Crystal record: CuMn2AsSe4 (Cm)

This crystal was built from CuMn2BiSe4 (Cm; itself made from CdMnTe2 by substitution) by replacing Bi by As.

The geometry is from PBEsol (VASP, 500 eV cutoff) under symmetry constraints. Single-point runs followed with LDA (GPAW). Values from the machine-learned potential MACE-MPA-0+D3(BJ) follow a separate relaxation.

Computing times, on virtual CPUs of a shared server
Method | k-points | One run
PBEsol (VASP) | 6×6×4 | not given
LDA (GPAW) | 6×6×4 | 6.2 min on 2 CPUs
mBJ (VASP) | 6×6×4 | not given
MACE-MPA-0+D3(BJ) | n/a | under 1 s on 1 CPU
One run is the wall time to compute the 8-atom cell from scratch, at fixed geometry with those k-points, plus any analysis of its bands, orbitals and charges, which differs between methods.

A machine-learned potential finds that this structure, once disturbed, distorts and gains at least 14 meV per atom. The formation energy's elemental references include antiferromagnetic fcc Mn. Bulk CuMn2AsSe4 was computed with one antiparallel order, which can lower its symmetry. At its relaxed geometry under PBEsol, the parallel order ends about 270 meV per magnetic atom higher, and no other order was tried.

The crystal is monoclinic (Cm). Its primitive cell in JSON:
{"lattice_angstrom": [[-2.0147, 6.9495, 0.0576], [2.0147, 6.9495, 0.0576], [0.0, -0.5001, -6.4321]], "species": ["Mn", "Mn", "Cu", "Se", "Se", "Se", "Se", "As"], "fractional": [[0.2589, 0.2589, 0.7474], [0.7355, 0.7355, 0.2029], [0.9985, 0.9985, 0.0358], [0.8311, 0.8311, 0.9089], [0.0819, 0.0819, 0.725], [0.2966, 0.2966, 0.3881], [0.555, 0.555, 0.2014], [0.4925, 0.4925, 0.5404]]}

Method | Band gap (eV) | Formation energy (eV/atom) | Volume per atom (Å³)
PBEsol | 0.27 | −0.150 | 22.50
MACE-MPA-0+D3(BJ) | n/a | −0.230 | 22.67
LDA | 0.18 | n/a | n/a

The PBEsol gap is so narrow that the bands may be crossed or inverted.

At 0 K, MACE-MPA-0+D3(BJ) finds it unstable against strain.